Relaxed structures: ThCd3

The outermost plane of Cd on both faces of a (0001) film of ThCd3 was replaced by Zn, Ag or Hg. The film has 16 atoms in its cell. They relaxed, at the in-plane lattice that an earlier step gave it.

A (0001) film of ThCd3, about 10 Å thick, relaxed in PBEsol:
16
Lattice="6.7336 0 0 -3.3668 5.8315 0 0 0 20.3247" pbc="T T F"
Cd 0 1.733 6.442
Cd -1.866 4.965 6.442
Cd 1.866 4.965 6.442
Th 3.367 1.944 6.609
Th 0 3.888 8.787
Cd 1.602 0.925 8.999
Cd 5.132 0.925 8.999
Cd 3.367 3.982 8.999
Cd 0 1.85 11.326
Cd -1.765 4.907 11.326
Cd 1.765 4.907 11.326
Th 3.367 1.944 11.538
Th 0 3.888 13.715
Cd 1.5 0.866 13.883
Cd 5.233 0.866 13.883
Cd 3.367 4.099 13.883

A (0001) film of ThCd3, about 10 Å thick, with Zn for the outermost Cd, relaxed in PBEsol:
16
Lattice="6.7336 0 0 -3.3668 5.8315 0 0 0 20.4416" pbc="T T F"
Th 3.367 1.944 6.696
Zn 0 1.524 6.763
Zn -2.047 5.069 6.763
Zn 2.047 5.069 6.763
Th 0 3.888 8.69
Cd 1.643 0.949 9.105
Cd 5.09 0.949 9.105
Cd 3.367 3.934 9.105
Cd 0 1.898 11.337
Cd -1.723 4.883 11.337
Cd 1.723 4.883 11.337
Th 3.367 1.944 11.752
Zn 1.32 0.762 13.679
Zn 5.414 0.762 13.679
Th 0 3.888 13.746
Zn 3.367 4.307 13.679

A (0001) film of ThCd3, about 10 Å thick, with Ag for the outermost Cd, relaxed in PBEsol:
16
Lattice="6.7336 0 0 -3.3668 5.8315 0 0 0 20.4416" pbc="T T F"
Th 3.367 1.944 6.64
Ag 0 1.63 6.736
Ag -1.956 5.017 6.736
Ag 1.956 5.017 6.736
Th 0 3.888 8.786
Cd 1.642 0.948 9.07
Cd 5.091 0.948 9.07
Cd 3.367 3.935 9.07
Cd 0 1.896 11.372
Cd -1.725 4.883 11.372
Cd 1.725 4.883 11.372
Th 3.367 1.944 11.656
Ag 1.411 0.815 13.706
Ag 5.322 0.815 13.706
Ag 3.367 4.202 13.706
Th 0 3.888 13.802

A (0001) film of ThCd3, about 10 Å thick, with Hg for the outermost Cd, relaxed in PBEsol:
16
Lattice="6.7336 0 0 -3.3668 5.8315 0 0 0 20.4416" pbc="T T F"
Hg 0 1.735 6.519
Hg -1.864 4.964 6.519
Hg 1.864 4.964 6.519
Th 3.367 1.944 6.613
Th 0 3.888 8.75
Cd 1.653 0.954 9.09
Cd 5.081 0.954 9.09
Cd 3.367 3.923 9.09
Cd 0 1.909 11.351
Cd -1.714 4.877 11.351
Cd 1.714 4.877 11.351
Th 3.367 1.944 11.691
Th 0 3.888 13.828
Hg 1.503 0.868 13.922
Hg 5.231 0.868 13.922
Hg 3.367 4.096 13.922
